Relaxed structures: Mn

In pure Mn, every Mn atom was replaced by Fe or Co. Each began in the structure of Mn, and the atoms and the lattice relaxed within its symmetry.

Mn (P4132), relaxed in PBEsol (VASP):
{"group": "P4_132", "cell": {"a": 5.942}, "sites": [["Mn", "8c", 0.0534, 0.0534, 0.0534], ["Mn", "12d", 0.0529, 0.875, 0.6971]]}

Fe (P4132), spin-polarized, relaxed in PBEsol (VASP):
{"group": "P4_132", "cell": {"a": 5.995}, "sites": [["Fe", "8c", 0.0614, 0.0614, 0.0614], ["Fe", "12d", 0.0478, 0.875, 0.7022]]}
